Relaxed structures: HfZr3N4

In HfZr3N4, every Hf atom was replaced by Nb or Mo. Each began in the structure of HfZr3N4, and the atoms and the lattice relaxed within its symmetry.

NbZr3N4 (P-6m2), relaxed in PBEsol (our DFT code):
{"group": "P-6m2", "cell": {"a": 3.106, "c": 10.929}, "sites": [["N", "2g", 0, 0, 0.1259], ["N", "2g", 0, 0, 0.3812], ["Nb", "1f", "2/3", "1/3", 0.5], ["Zr", "1e", "2/3", "1/3", 0], ["Zr", "2h", "1/3", "2/3", 0.2496]]}

NbZr3N4 (P-6m2), relaxed in LDA (VASP):
{"group": "P-6m2", "cell": {"a": 3.089, "c": 10.876}, "sites": [["N", "2g", 0, 0, 0.126], ["N", "2g", 0, 0, 0.3813], ["Nb", "1f", "2/3", "1/3", 0.5], ["Zr", "1e", "2/3", "1/3", 0], ["Zr", "2h", "1/3", "2/3", 0.2498]]}

MoZr3N4 (P-6m2), relaxed in LDA (VASP):
{"group": "P-6m2", "cell": {"a": 3.062, "c": 10.895}, "sites": [["Mo", "1f", "2/3", "1/3", 0.5], ["N", "2g", 0, 0, 0.1261], ["N", "2g", 0, 0, 0.3845], ["Zr", "1e", "2/3", "1/3", 0], ["Zr", "2h", "1/3", "2/3", 0.2503]]}

MoZr3N4 (P-6m2), held on the lattice of HfZr3N4, relaxed in PBEsol (our DFT code):
{"group": "P-6m2", "cell": {"a": 3.155, "c": 10.852}, "sites": [["Mo", "1f", "2/3", "1/3", 0.5], ["N", "2g", 0, 0, 0.1262], ["N", "2g", 0, 0, 0.3835], ["Zr", "1e", "2/3", "1/3", 0], ["Zr", "2h", "1/3", "2/3", 0.2508]]}

MoZr3N4 (P-6m2), held on the lattice of HfZr3N4, relaxed in LDA (VASP):
{"group": "P-6m2", "cell": {"a": 3.135, "c": 10.791}, "sites": [["Mo", "1f", "2/3", "1/3", 0.5], ["N", "2g", 0, 0, 0.1262], ["N", "2g", 0, 0, 0.3836], ["Zr", "1e", "2/3", "1/3", 0], ["Zr", "2h", "1/3", "2/3", 0.2509]]}

MoZr3N4 (P-6m2), held on the lattice of HfZr3N4, relaxed in r2SCAN (our DFT code):
{"group": "P-6m2", "cell": {"a": 3.176, "c": 10.941}, "sites": [["Mo", "1f", "2/3", "1/3", 0.5], ["N", "2g", 0, 0, 0.1254], ["N", "2g", 0, 0, 0.3838], ["Zr", "1e", "2/3", "1/3", 0], ["Zr", "2h", "1/3", "2/3", 0.2498]]}
